Relaxed structures: TaNbN2

In TaNbN2, one N atom in 18 (next to 2 Nb and 3 Ta) was replaced by C, F or As. All runs used one cell of 36 atoms, in which the atoms and the lattice relaxed.

TaNbN2 (P321), relaxed in r2SCAN:
{"group": "P321", "cell": {"a": 5.213, "c": 5.817}, "sites": [["N", "3e", 0, 0.61, 0], ["N", "3f", 0, 0.6069, 0.5], ["Nb", "1b", 0, 0, 0.5], ["Nb", "2d", "1/3", "2/3", 0.2509], ["Ta", "1a", 0, 0, 0], ["Ta", "2d", "1/3", "2/3", 0.7489]]}

C substituting for N (next to 2 Nb and 3 Ta) in TaNbN2 (P321), 1 in 18, relaxed in r2SCAN:
36
Lattice="5.2099 -0.0008 5.8225 -2.6048 4.5253 5.8217 -2.6048 -4.5269 5.8229" pbc="T T T"
N -1.027 -1.774 2.906
Nb 0.003 -0.001 2.908
N 2.052 0 2.918
N -1.025 1.773 2.907
N -1.016 -1.748 5.823
Ta 0.007 -0.001 5.822
N 2.041 -0.001 5.823
Ta 5.194 -0.001 5.822
N -1.016 1.746 5.822
Nb -0.003 -3.019 7.275
Ta -2.606 -1.508 7.284
Ta 2.608 -1.508 7.285
Nb -2.606 1.505 7.284
Nb 2.609 1.506 7.284
Ta -0.003 3.014 7.275
N 1.586 -2.748 8.735
N -1.025 -1.777 8.736
N -3.161 -0.002 8.725
Nb -0.005 -0.001 8.736
N 2.043 -0.001 8.735
N -1.025 1.774 8.736
N 1.588 2.746 8.736
Ta 0.005 -3.019 10.182
Nb -2.609 -1.509 10.192
Nb 2.603 -1.505 10.184
Ta -2.609 1.509 10.192
Ta 2.603 1.504 10.184
Nb 0.006 3.016 10.182
N 1.591 -2.751 11.645
N -1.007 -1.784 11.645
C -3.164 -0.002 11.645
Ta -0.023 -0.001 11.645
N 2.016 -0.002 11.645
N -1.007 1.781 11.644
N 1.591 2.748 11.645
Nb 0.001 -0.002 14.556

C substituting for N (next to 2 Nb and 3 Ta) in TaNbN2 (P321), 1 in 18, relaxed in PBEsol:
36
Lattice="5.1818 -0.0008 5.7905 -2.5908 4.5018 5.7898 -2.5908 -4.5035 5.7911" pbc="T T T"
N -1.023 -1.767 2.89
Nb 0.003 -0.001 2.892
N 2.045 -0.001 2.901
N -1.022 1.767 2.891
N -1.015 -1.746 5.791
Ta 0.006 -0.001 5.79
N 2.036 -0.001 5.79
Ta 5.167 -0.001 5.79
N -1.014 1.744 5.79
Nb -0.002 -3.003 7.237
Ta -2.592 -1.5 7.244
Ta 2.594 -1.499 7.245
Nb -2.592 1.497 7.244
Nb 2.595 1.498 7.244
Ta -0.002 2.997 7.236
N 1.576 -2.73 8.688
N -1.021 -1.772 8.688
N -3.139 -0.001 8.678
Nb -0.005 -0.001 8.688
N 2.036 -0.001 8.687
N -1.021 1.768 8.688
N 1.578 2.728 8.688
Ta 0.005 -3.004 10.127
Nb -2.594 -1.502 10.135
Nb 2.589 -1.498 10.129
Ta -2.595 1.502 10.134
Ta 2.589 1.496 10.129
Nb 0.006 3 10.126
N 1.579 -2.731 11.582
N -1.006 -1.781 11.581
C -3.137 -0.002 11.581
Ta -0.025 -0.002 11.581
N 2.011 -0.002 11.581
N -1.006 1.778 11.58
N 1.579 2.728 11.581
Nb 0.001 -0.002 14.477

F substituting for N (next to 2 Nb and 3 Ta) in TaNbN2 (P321), 1 in 18, relaxed in r2SCAN:
36
Lattice="5.2346 -0.0033 5.8616 -2.6169 4.504 5.8586 -2.6172 -4.5114 5.8641" pbc="T T T"
N -1.027 -1.76 2.905
Nb 0.013 0 2.906
N 2.084 -0.004 2.915
N -1.028 1.758 2.902
N -1.006 -1.801 5.86
Ta -0.014 -0.004 5.86
N 2.017 -0.003 5.864
Ta 5.118 -0.003 5.859
N -1.004 1.793 5.862
Ta -2.614 -1.508 7.322
Ta 2.611 -1.504 7.331
Nb -2.615 1.497 7.317
Nb 2.612 1.497 7.328
Nb 0.051 -2.94 7.394
Ta 0.057 2.921 7.401
N 1.606 -2.725 8.82
N -1.027 -1.789 8.793
N -3.163 -0.003 8.799
Nb -0.004 -0.01 8.798
N 2.056 -0.005 8.8
N -1.024 1.777 8.79
N 1.607 2.714 8.82
Nb -2.579 -1.579 10.191
Ta -2.576 1.578 10.178
Ta -0.006 -3.015 10.268
Nb 2.629 -1.507 10.254
Ta 2.632 1.496 10.251
Nb -0.005 3.003 10.268
N 1.567 -2.75 11.723
N -1.048 -1.752 11.73
F -3.26 -0.01 11.73
Ta 0.002 -0.007 11.726
N 2.052 -0.007 11.72
N -1.049 1.738 11.72
N 1.567 2.735 11.719
Nb 0.008 -0.006 14.672

F substituting for N (next to 2 Nb and 3 Ta) in TaNbN2 (P321), 1 in 18, relaxed in PBEsol:
36
Lattice="5.2076 -0.0027 5.829 -2.6036 4.4811 5.8267 -2.604 -4.4873 5.8313" pbc="T T T"
N -1.025 -1.755 2.887
Nb 0.011 0 2.891
N 2.077 -0.004 2.896
N -1.025 1.754 2.885
N -1.004 -1.798 5.827
Ta -0.011 -0.003 5.827
N 2.018 -0.002 5.83
Ta 5.09 -0.003 5.827
N -1.003 1.791 5.829
Ta -2.599 -1.499 7.281
Ta 2.597 -1.495 7.29
Nb -2.6 1.489 7.277
Nb 2.599 1.489 7.287
Nb 0.052 -2.924 7.352
Ta 0.056 2.91 7.358
N -1.024 -1.784 8.745
N -3.142 -0.003 8.75
Nb -0.006 -0.009 8.749
N -1.021 1.773 8.742
N 1.596 -2.704 8.772
N 2.049 -0.004 8.751
N 1.597 2.697 8.772
Nb -2.566 -1.567 10.134
Ta -2.563 1.566 10.124
Ta -0.005 -2.998 10.21
Nb 2.617 -1.498 10.197
Ta 2.62 1.489 10.195
Nb -0.004 2.989 10.21
N 1.555 -2.725 11.657
N -1.043 -1.751 11.664
F -3.254 -0.013 11.68
Ta 0 -0.006 11.662
N 2.05 -0.006 11.654
N -1.043 1.741 11.654
N 1.556 2.713 11.654
Nb 0.007 -0.004 14.591

As substituting for N (next to 2 Nb and 3 Ta) in TaNbN2 (P321), 1 in 18, relaxed in r2SCAN:
36
Lattice="5.2841 -0.0023 5.8705 -2.6413 4.5835 5.8681 -2.6416 -4.5886 5.8719" pbc="T T T"
N -1.028 -1.773 2.904
Nb 0.022 0 2.905
N 2.103 -0.002 2.948
N -1.026 1.771 2.902
N -1.011 -1.727 5.867
Ta 0.026 -0.002 5.864
N 2.079 -0.002 5.874
Ta 4.907 -0.002 5.868
N -1.01 1.722 5.864
Ta -2.64 -1.512 7.325
Nb -2.64 1.504 7.324
Nb 0.081 -2.931 7.42
Ta 2.645 -1.529 7.357
Nb 2.646 1.524 7.354
Ta 0.083 2.916 7.422
N 1.65 -2.779 8.848
N -1.013 -1.786 8.797
N -3.201 -0.005 8.778
Nb 0.015 -0.005 8.824
N 2.078 -0.002 8.82
N -1.013 1.778 8.795
N 1.651 2.771 8.849
Nb -2.582 -1.665 10.187
Ta -2.581 1.665 10.181
Ta 0.002 -3.06 10.276
Nb 2.653 -1.509 10.271
Ta 2.654 1.502 10.27
Nb 0.003 3.051 10.276
N 1.55 -2.725 11.741
N -1.011 -1.817 11.746
As -3.352 -0.005 11.741
Ta -0.02 -0.005 11.746
N 2.031 -0.005 11.737
N -1.01 1.807 11.745
N 1.55 2.715 11.738
Nb 0.013 -0.005 14.684

As substituting for N (next to 2 Nb and 3 Ta) in TaNbN2 (P321), 1 in 18, relaxed in PBEsol:
36
Lattice="5.2574 -0.0032 5.8381 -2.6276 4.5555 5.8347 -2.6278 -4.5621 5.8397" pbc="T T T"
N -1.025 -1.765 2.885
Nb 0.023 -0.001 2.887
N 2.098 -0.004 2.923
N -1.022 1.763 2.882
N -1.007 -1.728 5.835
Ta 0.03 -0.003 5.831
N 2.081 -0.003 5.84
Ta 4.867 -0.003 5.836
N -1.006 1.721 5.833
Ta -2.623 -1.505 7.286
Ta 2.63 -1.521 7.315
Nb -2.624 1.495 7.284
Nb 2.633 1.515 7.312
Nb 0.084 -2.914 7.38
Ta 0.085 2.898 7.382
N -1.009 -1.779 8.747
N -3.179 -0.005 8.737
N -1.009 1.768 8.745
N 1.641 -2.76 8.802
Nb 0.016 -0.007 8.774
N 2.072 -0.003 8.771
N 1.643 2.751 8.804
Nb -2.567 -1.656 10.13
Ta -2.568 1.653 10.124
Ta 0.003 -3.041 10.218
Nb 2.642 -1.501 10.215
Ta 2.645 1.492 10.214
Nb 0.004 3.029 10.218
N 1.538 -2.696 11.676
N -1.011 -1.812 11.68
As -3.344 -0.007 11.677
Ta -0.02 -0.007 11.682
N 2.03 -0.007 11.673
N -1.011 1.798 11.677
N 1.538 2.684 11.673
Nb 0.014 -0.007 14.605
